BaRuIrAs2 (I-4m2)

The starting structure is a calculated one from the Open Quantum Materials Database.

Method
r2SCAN: meta-GGA DFT (our DFT code), gave the structure
HSE06: hybrid DFT (our DFT code), relaxed for itself

Computing times, on virtual CPUs of a shared AMD EPYC server
Method | k-points | One run
r2SCAN (our DFT code) | 10×10×10 | 1.8 min on 1 CPU
r2SCAN+SOC (our DFT code) | 10×10×10 | 2 min on 2 CPUs
OFR2 (VASP) | 10×10×10 | not given
HSE06 (our DFT code) | 8×8×8 | 1.8 min on 6 CPUs
HISS (our DFT code) | 8×8×8 | 99 s on 6 CPUs
PBEsol+DMFT (w2dynamics) | 10×10×10 | not given
One run is the wall time to compute the 5-atom cell from scratch, at fixed geometry with those k-points, plus any analysis of its bands, orbitals and charges, which differs between methods. DMFT's k-points and times are for primitive cells, which can have fewer atoms, and one run covers its bands and all the iterations of its loop.

The plasma energy is the unscreened one, from the bands' slopes on the Fermi surface, which was sampled on a fine grid of its own, and not on the k-mesh. It is not the plasmon's energy, which is shifted by transitions between bands. Among metals that have been measured, Drude fits to optical data mostly come within 10% of such values for simple and noble metals. They are up to about 40% lower for transition metals and their compounds, and lower still for strongly correlated ones. The mean over directions is a root mean square, and can be far from the value in any one direction: here the values in the basal plane and along c differ by a factor of up to 1.6. Spin-orbit coupling can matter with Ir: in tests on metals with 5d elements, it lowered the plasma energy by 5% typically and 17% at most. The resistivity is only the part that phonons cause in a perfect, ordered crystal, by the Boltzmann equation with harmonic phonons and no thermal expansion. In tests, half of 74 compounds measured 1.1 to 2 times r2SCAN's value, or 1.2 to 2.1 times PBEsol's, in part from their defects. A quarter measured more, carbides often several times as much, and a few about a third less than was computed. Spin-orbit coupling is left out, and can matter with Ir: in tests with Ta, W, Re, Ir and Pt, leaving it out put the resistivity 4 to 36% low. The mean over directions is the inverse of the mean conductivity, and is near a polycrystal's value. HSE06 tends to make a metal's bands too wide and its moments too large, so a GGA is often nearer to measurement.

Structure
{"space_group": "I-4m2 (No. 119)", "abc_angstrom": [4.118, 4.118, 12.731], "angles": [90, 90, 90], "sites": [["As", "4e", 0, 0, 0.352], ["Ru", "2c", 0, 0.5, 0.25], ["Ba", "2a", 0, 0, 0], ["Ir", "2d", 0.5, 0, 0.25]]}

Properties
Property | Method and value
Formation energy (eV/atom) | r2SCAN gives −0.823, HSE06 gives −0.861
Volume per atom (Å³) | r2SCAN gives 21.59, HSE06 gives 21.31
Resistivity from phonons at 300 K (mean over directions), in μΩ cm | r2SCAN gives 46.5
Drude plasma energy (mean over directions), in eV | r2SCAN gives 3.34

It has no band gap in r2SCAN. It has none in HSE06 or HISS either. Dynamical mean-field theory (PBEsol+DMFT in w2dynamics; U = 4.7 eV and J = 0.62 eV on Ru d; a static U of 2 eV on As p) describes the paramagnet at 600 K. Such results depend on U and J, and some true Mott insulators stay metals. The paramagnet is a Fermi liquid. It has a mass enhancement of 1.0 and no large unscreened d moment.

Stability
At 0 K, r2SCAN finds no imaginary vibration in a supercell of 135 atoms.